Sc2SSeTe (Pm)

This crystal was modelled from Sb2SSeTe (Pm; itself made from Sb2Te3 by substitution) by replacing Sb by Bi, then replacing Bi by Sc.

VASP relaxed the cell in r2SCAN+D3(BJ), with PBE PAW potentials (S, Sc_sv, Se, Te), a 450 eV cutoff, Gaussian smearing of 0.02 eV. That geometry also served for the hybrid HSE06+D3(BJ) (VASP).

Computing times, on virtual CPUs of a shared Intel Xeon server
Method | k-points | One run
r2SCAN+D3(BJ) (VASP) | 4×6×3 | 7 min on 1 CPU
MVS (VASP) | 4×6×3 | 6.6 min on 1 CPU
N12-SX (VASP) | 2×4×2 | 9.5 min on 6 CPUs
HSE06+D3(BJ) (VASP) | 3×4×2 | 15 min on 8 CPUs
One run is the wall time to compute the 10-atom cell from scratch, at fixed geometry with those k-points, plus any analysis of its bands, orbitals and charges, which differs between methods. Semilocal runs correct the energies, forces and stresses of HSE06+D3(BJ) (VASP) for a coarse k-mesh, and a single run's time leaves them out.

Spin-orbit coupling is left out of the properties listed below, though the crystal holds Te. The formation energy's elemental references include the S8 molecule. The HSE06+D3(BJ) k-mesh is coarse, which can put its gap about 0.05 eV off.

Property | r2SCAN+D3(BJ) | HSE06+D3(BJ)
Band gap (eV) | 0.56 | 0.96
Formation energy (eV/atom) | −1.828 | n/a
Volume per atom (Å³) | 24.85 | n/a
Harmonic-mean electron mass (m_e) | 0.444 | 0.421

In r2SCAN+D3(BJ) the gap is indirect; the valence edge is mainly Te p and Sc d; the conduction edge is mainly Sc d. Rev-vdW-DF2 in the program VASP disagrees on the band gap, giving 0.17 eV. LDA in the program GPAW disagrees on the band gap, giving 0.21 eV. r2SCAN+D3(BJ) in the program GPAW has no result, as it didn't converge within the allowed steps.

At 0 K, the machine-learned potential PET-OMat-S+D3(BJ) finds no imaginary vibration in a supercell of 80 atoms.

{"space_group": "Pm (No. 6)", "abc_angstrom": [6.693, 3.873, 9.762], "angles": [90, 100.89, 90], "sites": [["S", "1a", 0.0003, 0, 0.0008], ["S", "1b", 0.249, 0.5, 0.3027], ["Se", "1b", 0.7461, 0.5, 0.6834], ["Se", "1b", 0.5005, 0.5, 0.0027], ["Sc", "1a", 0.6263, 0, 0.8244], ["Sc", "1a", 0.3704, 0, 0.1823], ["Sc", "1b", 0.1124, 0.5, 0.828], ["Sc", "1b", 0.8932, 0.5, 0.1744], ["Te", "1a", 0.7635, 0, 0.3476], ["Te", "1a", 0.238, 0, 0.6536]]}